Relaxed structures: Ca2HgNSb

In Ca2HgNSb, every Sb atom was replaced by P, As or Bi. Each began in the structure of Ca2HgNSb, and the atoms and the lattice relaxed within its symmetry.

Ca2HgNSb (P4/mmm), relaxed in PBEsol (our DFT code):
{"group": "P4/mmm", "cell": {"a": 4.835, "c": 4.524}, "sites": [["Ca", "2e", 0, 0.5, 0.5], ["Hg", "1a", 0, 0, 0], ["N", "1b", 0, 0, 0.5], ["Sb", "1c", 0.5, 0.5, 0]]}

Ca2HgNSb (P4/mmm), relaxed in rVV10 (Quantum ESPRESSO):
{"group": "P4/mmm", "cell": {"a": 4.893, "c": 4.698}, "sites": [["Ca", "2e", 0, 0.5, 0.5], ["Hg", "1a", 0, 0, 0], ["N", "1b", 0, 0, 0.5], ["Sb", "1c", 0.5, 0.5, 0]]}

Ca2HgNSb (P4/mmm), relaxed in TM (VASP):
{"group": "P4/mmm", "cell": {"a": 4.865, "c": 4.559}, "sites": [["Ca", "2e", 0, 0.5, 0.5], ["Hg", "1a", 0, 0, 0], ["N", "1b", 0, 0, 0.5], ["Sb", "1c", 0.5, 0.5, 0]]}

Ca2HgNP (P4/mmm), unstable to distortion according to a learned potential, relaxed in rVV10 (Quantum ESPRESSO):
{"group": "P4/mmm", "cell": {"a": 4.816, "c": 4.433}, "sites": [["Ca", "2e", 0, 0.5, 0.5], ["Hg", "1a", 0, 0, 0], ["N", "1b", 0, 0, 0.5], ["P", "1c", 0.5, 0.5, 0]]}

Ca2HgNP (P4/mmm), unstable to distortion according to a learned potential, relaxed in r2SCAN (our DFT code):
{"group": "P4/mmm", "cell": {"a": 4.812, "c": 4.294}, "sites": [["Ca", "2e", 0, 0.5, 0.5], ["Hg", "1a", 0, 0, 0], ["N", "1b", 0, 0, 0.5], ["P", "1c", 0.5, 0.5, 0]]}

Ca2HgNP (P4/mmm), unstable to distortion according to a learned potential, relaxed in TM (VASP):
{"group": "P4/mmm", "cell": {"a": 4.794, "c": 4.31}, "sites": [["Ca", "2e", 0, 0.5, 0.5], ["Hg", "1a", 0, 0, 0], ["N", "1b", 0, 0, 0.5], ["P", "1c", 0.5, 0.5, 0]]}

Ca2HgNP (P4/mmm), unstable to distortion according to a learned potential, relaxed in HSE06 (our DFT code):
{"group": "P4/mmm", "cell": {"a": 4.813, "c": 4.279}, "sites": [["Ca", "2e", 0, 0.5, 0.5], ["Hg", "1a", 0, 0, 0], ["N", "1b", 0, 0, 0.5], ["P", "1c", 0.5, 0.5, 0]]}

Ca2HgNAs (P4/mmm), unstable to distortion according to a learned potential, relaxed in rVV10 (Quantum ESPRESSO):
{"group": "P4/mmm", "cell": {"a": 4.84, "c": 4.518}, "sites": [["As", "1c", 0.5, 0.5, 0], ["Ca", "2e", 0, 0.5, 0.5], ["Hg", "1a", 0, 0, 0], ["N", "1b", 0, 0, 0.5]]}

Ca2HgNAs (P4/mmm), unstable to distortion according to a learned potential, relaxed in r2SCAN (our DFT code):
{"group": "P4/mmm", "cell": {"a": 4.842, "c": 4.349}, "sites": [["As", "1c", 0.5, 0.5, 0], ["Ca", "2e", 0, 0.5, 0.5], ["Hg", "1a", 0, 0, 0], ["N", "1b", 0, 0, 0.5]]}

Ca2HgNAs (P4/mmm), unstable to distortion according to a learned potential, relaxed in TM (VASP):
{"group": "P4/mmm", "cell": {"a": 4.82, "c": 4.368}, "sites": [["As", "1c", 0.5, 0.5, 0], ["Ca", "2e", 0, 0.5, 0.5], ["Hg", "1a", 0, 0, 0], ["N", "1b", 0, 0, 0.5]]}

Ca2HgNAs (P4/mmm), unstable to distortion according to a learned potential, relaxed in HSE06 (our DFT code):
{"group": "P4/mmm", "cell": {"a": 4.847, "c": 4.339}, "sites": [["As", "1c", 0.5, 0.5, 0], ["Ca", "2e", 0, 0.5, 0.5], ["Hg", "1a", 0, 0, 0], ["N", "1b", 0, 0, 0.5]]}

Ca2HgNBi (P4/mmm), unstable to distortion according to a learned potential, relaxed in rVV10 (Quantum ESPRESSO):
{"group": "P4/mmm", "cell": {"a": 4.904, "c": 4.797}, "sites": [["Bi", "1c", 0.5, 0.5, 0], ["Ca", "2e", 0, 0.5, 0.5], ["Hg", "1a", 0, 0, 0], ["N", "1b", 0, 0, 0.5]]}

Ca2HgNBi (P4/mmm), unstable to distortion according to a learned potential, relaxed in r2SCAN (our DFT code):
{"group": "P4/mmm", "cell": {"a": 4.916, "c": 4.628}, "sites": [["Bi", "1c", 0.5, 0.5, 0], ["Ca", "2e", 0, 0.5, 0.5], ["Hg", "1a", 0, 0, 0], ["N", "1b", 0, 0, 0.5]]}

Ca2HgNBi (P4/mmm), unstable to distortion according to a learned potential, relaxed in TM (VASP):
{"group": "P4/mmm", "cell": {"a": 4.885, "c": 4.642}, "sites": [["Bi", "1c", 0.5, 0.5, 0], ["Ca", "2e", 0, 0.5, 0.5], ["Hg", "1a", 0, 0, 0], ["N", "1b", 0, 0, 0.5]]}

Ca2HgNBi (P4/mmm), unstable to distortion according to a learned potential, relaxed in HSE06 (our DFT code):
{"group": "P4/mmm", "cell": {"a": 4.929, "c": 4.601}, "sites": [["Bi", "1c", 0.5, 0.5, 0], ["Ca", "2e", 0, 0.5, 0.5], ["Hg", "1a", 0, 0, 0], ["N", "1b", 0, 0, 0.5]]}

Ca2HgNAs (P4/mmm), held on the lattice of Ca2HgNSb, relaxed in PBEsol (our DFT code):
{"group": "P4/mmm", "cell": {"a": 4.835, "c": 4.524}, "sites": [["As", "1c", 0.5, 0.5, 0], ["Ca", "2e", 0, 0.5, 0.5], ["Hg", "1a", 0, 0, 0], ["N", "1b", 0, 0, 0.5]]}

Ca2HgNAs (P4/mmm), held on the lattice of Ca2HgNSb, relaxed in rVV10 (Quantum ESPRESSO):
{"group": "P4/mmm", "cell": {"a": 4.893, "c": 4.698}, "sites": [["As", "1c", 0.5, 0.5, 0], ["Ca", "2e", 0, 0.5, 0.5], ["Hg", "1a", 0, 0, 0], ["N", "1b", 0, 0, 0.5]]}

Ca2HgNAs (P4/mmm), held on the lattice of Ca2HgNSb, relaxed in r2SCAN (our DFT code):
{"group": "P4/mmm", "cell": {"a": 4.898, "c": 4.55}, "sites": [["As", "1c", 0.5, 0.5, 0], ["Ca", "2e", 0, 0.5, 0.5], ["Hg", "1a", 0, 0, 0], ["N", "1b", 0, 0, 0.5]]}

Ca2HgNAs (P4/mmm), held on the lattice of Ca2HgNSb, relaxed in TM (VASP):
{"group": "P4/mmm", "cell": {"a": 4.864, "c": 4.559}, "sites": [["As", "1c", 0.5, 0.5, 0], ["Ca", "2e", 0, 0.5, 0.5], ["Hg", "1a", 0, 0, 0], ["N", "1b", 0, 0, 0.5]]}

Ca2HgNAs (P4/mmm), held on the lattice of Ca2HgNSb, relaxed in HSE06 (our DFT code):
{"group": "P4/mmm", "cell": {"a": 4.921, "c": 4.5}, "sites": [["As", "1c", 0.5, 0.5, 0], ["Ca", "2e", 0, 0.5, 0.5], ["Hg", "1a", 0, 0, 0], ["N", "1b", 0, 0, 0.5]]}
